Crystal record: Cd2Cu4S3Se3 (P3m1)

This crystal was built from Cd2Zn4S3Se3 (P3m1; itself made from ZnS by substitution) by replacing Zn by Cu.

We optimised the atoms and lattice with plane-wave r2SCAN in our DFT code, keeping the symmetry. For comparison we relaxed it with PBEsol (our DFT code) and the machine-learned potential PET-MAD-S 1.6.

Computing times, on virtual CPUs of a shared AMD EPYC server
Method | k-points | One run
r2SCAN (our DFT code) | 9×9×2 | 96 s on 1 CPU
PBEsol (our DFT code) | 9×9×2 | 69 s on 1 CPU
MVS (VASP) | 9×9×2 | not given
r2SCAN+SOC (our DFT code) | 9×9×2 | 2 min on 2 CPUs
HSE06 (VASP) | 5×5×1 | not given
PET-MAD-S 1.6 | n/a | under 1 s on 1 CPU
One run is the wall time to compute the 12-atom cell from scratch, at fixed geometry with those k-points, plus any analysis of its bands, orbitals and charges, which differs between methods.

The formation energy's elemental references include the S8 molecule. The density of states is a broadened average over interpolated bands, and can be 20% or more from the value at the Fermi level itself.

The crystal is trigonal, P3m1 (No. 156), with a = 3.823 Å, c = 19.882 Å. Its sites are S 1b (1/3, 2/3, 0.9642), 1b (1/3, 2/3, 0.3113), 1a (0, 0, 0.6157); Cu 1c (2/3, 1/3, 0.3392), 1c (2/3, 1/3, 0.6495), 1a (0, 0, 0.5040), 1a (0, 0, 0.9938); Se 1c (2/3, 1/3, 0.4601), 1c (2/3, 1/3, 0.7695), 1a (0, 0, 0.1167); Cd 1b (1/3, 2/3, 0.8398), 1b (1/3, 2/3, 0.1861).

Property | r2SCAN | PBEsol | PET-MAD-S 1.6
Formation energy (eV/atom) | −0.331 | −0.231 | −0.334
Volume per atom (Å³) | 20.97 | 20.35 | 20.94
Bulk modulus (GPa) | n/a | 73 | 68
Density of states within 0.4 eV of E_F (states/eV per atom) | 0.71 | 0.68 | n/a
Shear modulus (GPa) | n/a | 12 | 14
Debye temperature from elasticity (K) | n/a | 185 | 194
Highest phonon at Γ (cm⁻¹) | 298 | 307 | 313

It has no band gap in r2SCAN, and the states at the Fermi level are mainly Se p, Cu d and S p.

At 0 K, r2SCAN finds no imaginary vibration at the zone centre.